CoAlY (Pnma)

This crystal was built from CoGaGe (Pnma) by replacing Ga by Al, then replacing Ge by Y.

Method
r2SCAN: meta-GGA DFT (VASP), gave the structure
PBEsol: plane-wave DFT (VASP), relaxed for itself
PET-OMat-S: machine-learned potential, relaxed for itself

Computing times, on virtual CPUs of a shared Intel Xeon server
Method | k-points | One run
r2SCAN (VASP) | 4×8×5 | not given
r2SCAN (GPAW) | 4×8×5 | 6.2 min on 8 CPUs
PBEsol (VASP) | 4×8×5 | not given
PET-OMat-S | n/a | under 1 s on 1 CPU
One run is the wall time to compute the 12-atom cell from scratch, at fixed geometry with those k-points, plus any analysis of its bands, orbitals and charges, which differs between methods.

An atom moved by 1.1 Å as the cell relaxed, so its bonds may not be those that it was built with. The cell's proportions changed by 28% as it relaxed. The properties listed below are for a state with no moment on Co. The density of states is a broadened average over interpolated bands, and can be 20% or more from the value at the Fermi level itself.

Structure
The crystal is orthorhombic (Pnma). Its primitive cell in extended XYZ format, in Å:
12
Lattice="-7.1821 0 0 0 -4.4801 0 0 0 6.6317" pbc="T T T"
Co -1.041 -1.12 6.227
Co -6.141 -3.36 0.404
Co -2.55 -3.36 2.911
Co -4.632 -1.12 3.72
Al -2.25 -1.12 4.1
Al -4.932 -3.36 2.532
Al -1.341 -3.36 0.784
Al -5.841 -1.12 5.848
Y -3.36 -1.12 1.254
Y -3.822 -3.36 5.377
Y -0.231 -3.36 4.57
Y -6.951 -1.12 2.061

Stability
At 0 K, PET-OMat-S finds no imaginary vibration in a supercell of 48 atoms.

Properties
Property | Method and value
Formation energy (eV/atom) | r2SCAN gives −0.387, PBEsol gives −0.451, PET-OMat-S gives −0.457
Volume per atom (Å³) | r2SCAN gives 17.78, PBEsol gives 17.39, PET-OMat-S gives 18.00
Bulk modulus (GPa) | PET-OMat-S gives 91
Density of states within 0.4 eV of E_F (states/eV per atom) | r2SCAN gives 0.69, PBEsol gives 0.72

It has no band gap in r2SCAN, and the states at the Fermi level are mainly Co d and Y d.